Computed properties of Mo2ZrCN2 (P-3m1)

This crystal was built from Hf2ZrCN2 (P-3m1; itself made from HfN by substitution) by replacing Hf by Mo.

Method
We optimised the atoms and lattice with plane-wave PBEsol, keeping the symmetry. For comparison we relaxed it with the machine-learned potential MACE-MPA-0.

Computing times, on virtual CPUs of a shared Intel Xeon (Granite Rapids) server
Method | k-points | One run
PBEsol | 14×14×5 | 24 s on 1 CPU
r2SCAN | 14×14×5 | 29 s on 1 CPU
MACE-MPA-0 | n/a | under 1 s on 1 CPU
One run is the wall time to compute the 6-atom cell from scratch, at fixed geometry with those k-points, plus any analysis of its bands, orbitals and charges, which differs between methods.

The formation energy's elemental references include diamond-cubic C. The plasma energy is the unscreened one, from the bands' slopes on the Fermi surface, which was sampled on a fine grid of its own, and not on the k-mesh. It is not the plasmon's energy, which is shifted by transitions between bands. Among metals that have been measured, Drude fits to optical data mostly come within 10% of such values for simple and noble metals. They are up to about 40% lower for transition metals and their compounds, and lower still for strongly correlated ones. The mean over directions is a root mean square. The product ρλ of resistivity and mean free path follows from the Fermi surface alone, which was sampled on a fine grid of its own, and not on the k-mesh. It assumes one mean free path λ for all electrons, and gives neither ρ nor λ by itself. The smaller it is, the less resistivity a thin film's or wire's surfaces add. As a guide to real films it is rough: among metals that have been measured, fits to resistivity against thickness match it for some, and are larger for most, at times tenfold. The mean over directions is a harmonic one, and can be far from the value in any one direction: here the values in the basal plane and along c differ by a factor of up to 2.2.

Structure
The crystal is trigonal, P-3m1 (No. 164), with a = 3.121 Å, c = 7.506 Å. Its sites are C 1a (0, 0, 0); N 2d (1/3, 2/3, 0.326); Zr 1b (0, 0, 1/2); Mo 2d (2/3, 1/3, 0.163).

Properties
Property | PBEsol | MACE-MPA-0
Formation energy (eV/atom) | −0.693 | −0.668
Volume per atom (Å³) | 10.56 | 11.11
Drude plasma energy (mean over directions), in eV | 5.35 | n/a
Resistivity times mean free path, ρλ (mean over directions), in 10⁻¹⁶ Ω m² | 8.40 | n/a

It has no band gap in PBEsol, and the states at the Fermi level are mainly Mo d.

Stability
At 0 K, PBEsol finds an imaginary vibration in a supercell of 108 atoms, which may only come from too few k-points, though r2SCAN in a DFT program finds no imaginary vibration at the zone centre.